Crystal record: La2Mn3FeSi4 (P-4m2)

The starting structure is Materials Project mp-1223242.

VASP relaxed the atoms and the lattice in PBE, with PBE PAW potentials (Si, Mn_pv, Fe_pv, La), a 520 eV cutoff, Gaussian smearing of 0.1 eV and 7×7×3 k-points along the computed cell's own vectors. The spins are collinear and spin–orbit coupling is left out, so no moment has an orbital part. An atom's moment is the part within a sphere round it, so the atoms' moments needn't add up to the cell's. In a test, such moments on V to Ni lay typically 0.2 to 0.4 μB from measured ordered moments. In a test, a search of spin orders like the one below ended with antiparallel spins for three in four known antiferromagnets, and with parallel ones for seven in eight ferromagnets.

Computing times, on virtual CPUs of a shared server
Method | k-points | Work | Runs | Total CPU time
PBE (VASP) | 7×7×3 | 1 cell of 10 atoms, relaxed | 5 | 2.8 h
A total includes any relaxation, mostly from another method's geometry, and further runs for band edges, spin states, other properties or references, whose cells and meshes can differ.

The PBE formation energy is against the pure elements, each relaxed by the same method, and has no fitted corrections. In a test on known compounds, such values lay typically 0.05 eV per atom from measured enthalpies, and over 0.18 in one case of ten. It doesn't show whether the crystal is stable against other compounds.

Property | Method and value
Net spin moment of the 10-atom cell | PBE gives 6.10 μB
Formation energy | PBE gives −0.549 eV/atom
Volume | PBE gives 16.94 Å³ per atom

In PBE the state given has parallel spins, and no gap or one of under 0.1 eV. Its spins started with sizes of 4 μB on Mn and 3 μB on Fe. The crystal was first relaxed from a start with parallel spins, and two other patterns of signs were then tried at that geometry. The first state is the one given. The nearest other had antiparallel spins that cancel, and lay 2 meV per atom of Fe or Mn above it. So small a difference leaves the true order open. The relaxation kept the symmetry of the atoms and their starting spins. Any distortions of under 0.02 Å were then averaged out.

The crystal is tetragonal (P-4m2). Its 10-atom cell in POSCAR format:
La2Mn3FeSi4
1.0
4.0063 0 0
0 4.0063 0
0 0 10.5521
Si Mn Fe La
4 3 1 2
Direct
0 0.5 0.8823
0.5 0 0.3775
0.5 0 0.1177
0 0.5 0.6225
0 0 0.5
0 0 0
0.5 0.5 0.5
0.5 0.5 0
0.5 0 0.7523
0 0.5 0.2477

Spin moments in μB, in the same order of atoms:
PBE: −0.06 −0.08 −0.06 −0.08 1.78 2.29 2.05 0.44 −0.05 −0.05